Cubic ZrAuPdAl from first principles

This crystal was derived from ZrRhPdAl (I-4m2) by replacing Rh by Au.

r2SCAN: meta-GGA DFT (our DFT code), gave the structure
PBEsol: plane-wave DFT (our DFT code), relaxed for itself

Computing times, on virtual CPUs of a shared AMD EPYC server
Method | k-points | One run
r2SCAN (our DFT code) | 13×13×13 | 83 s on 1 CPU
PBEsol (our DFT code) | 13×13×13 | 52 s on 1 CPU
MS1 (VASP) | 13×13×13 | not given
r2SCAN+SOC (our DFT code) | 13×13×13 | 2.8 min on 1 CPU
HSE06 (our DFT code) | 11×11×11 | 55 s on 8 CPUs
One run is the wall time to compute the 4-atom cell from scratch, at fixed geometry with those k-points, plus any analysis of its bands, orbitals and charges, which differs between methods.

The cell's proportions changed by 26% as it relaxed. A machine-learned potential finds that this structure, once disturbed, distorts and gains at least 8 meV per atom. The plasma energy is the unscreened one, from the bands' slopes on the Fermi surface, which was sampled on a fine grid of its own, and not on the k-mesh. It is not the plasmon's energy, which is shifted by transitions between bands. Among metals that have been measured, Drude fits to optical data mostly come within 10% of such values for simple and noble metals. They are up to about 40% lower for transition metals and their compounds, and lower still for strongly correlated ones. Spin-orbit coupling can matter with Au: in tests on metals with 5d elements, it lowered the plasma energy by 5% typically and 17% at most. The product ρλ of resistivity and mean free path follows from the Fermi surface alone, which was sampled on a fine grid of its own, and not on the k-mesh. It assumes one mean free path λ for all electrons, and gives neither ρ nor λ by itself. The smaller it is, the less resistivity a thin film's or wire's surfaces add. As a guide to real films it is rough: among metals that have been measured, fits to resistivity against thickness match it for some, and are larger for most, at times tenfold. Spin-orbit coupling can matter with Au: in tests on W and Pt, it raised ρλ by 10 to 25%.

The crystal is cubic, F-43m (No. 216), with a = 6.516 Å. Its sites are Al 4b (0, 0, 1/2); Zr 4a (0, 0, 0); Au 4c (1/4, 1/4, 1/4); Pd 4d (1/4, 1/4, 3/4).

Property | Method and value
Formation energy (eV/atom) | r2SCAN gives −0.717, PBEsol gives −0.709
Volume per atom (Å³) | r2SCAN gives 17.29, PBEsol gives 16.98
Drude plasma energy (mean over directions), in eV | r2SCAN gives 4.99, PBEsol gives 4.90
Resistivity times mean free path, ρλ (mean over directions), in 10⁻¹⁶ Ω m² | r2SCAN gives 13.0, PBEsol gives 12.7

It has no band gap in r2SCAN. It has none in HSE06 either. The machine-learned potential PET-OMAD-S has no result, as it relaxes the parent to another structure.

At 0 K, PBEsol finds no imaginary vibration at the zone centre.